NaNi4Sb12 (Im-3)

This crystal was modelled from NaFe4Sb12 (Im-3) by replacing Fe by Ni.

We optimised the atoms and lattice with plane-wave r2SCAN in our DFT code, keeping the symmetry. For comparison we relaxed it with PBEsol (our DFT code) and the machine-learned potential PET-OMat-S.

Computing times, on virtual CPUs of a shared Intel Xeon (Granite Rapids) server
Method | k-points | One run
r2SCAN (our DFT code) | 5×5×5 | 2.6 min on 1 CPU
r2SCAN (VASP) | 5×5×5 | not given
PBEsol (our DFT code) | 5×5×5 | 1.8 min on 1 CPU
r2SCAN+rVV10 (our DFT code) | 5×5×5 | 73 s on 2 CPUs
PET-OMat-S | n/a | under 1 s on 1 CPU
One run is the wall time to compute the 17-atom cell from scratch, at fixed geometry with those k-points, plus any analysis of its bands, orbitals and charges, which differs between methods.

The properties listed below are for a state with no moment on Ni. The density of states is a broadened average over interpolated bands, and can be 20% or more from the value at the Fermi level itself.

{"space_group": "Im-3 (No. 204)", "abc_angstrom": [9.243, 9.243, 9.243], "angles": [90, 90, 90], "sites": [["Na", "2a", 0, 0, 0], ["Ni", "8c", 0.25, 0.25, 0.25], ["Sb", "24g", 0, 0.3374, 0.1594]]}

Method | Formation energy (eV/atom) | Volume per atom (Å³) | Bulk modulus (GPa) | Density of states within 0.4 eV of E_F (states/eV per atom)
r2SCAN | −0.161 | 23.22 | n/a | 0.52
PBEsol | −0.195 | 22.65 | n/a | 0.52
PET-OMat-S | −0.165 | 23.54 | 75 | n/a

It has no band gap in r2SCAN, and the states at the Fermi level are mainly Sb p and Ni d.

At 0 K, PET-OMat-S finds no imaginary vibration at the zone centre.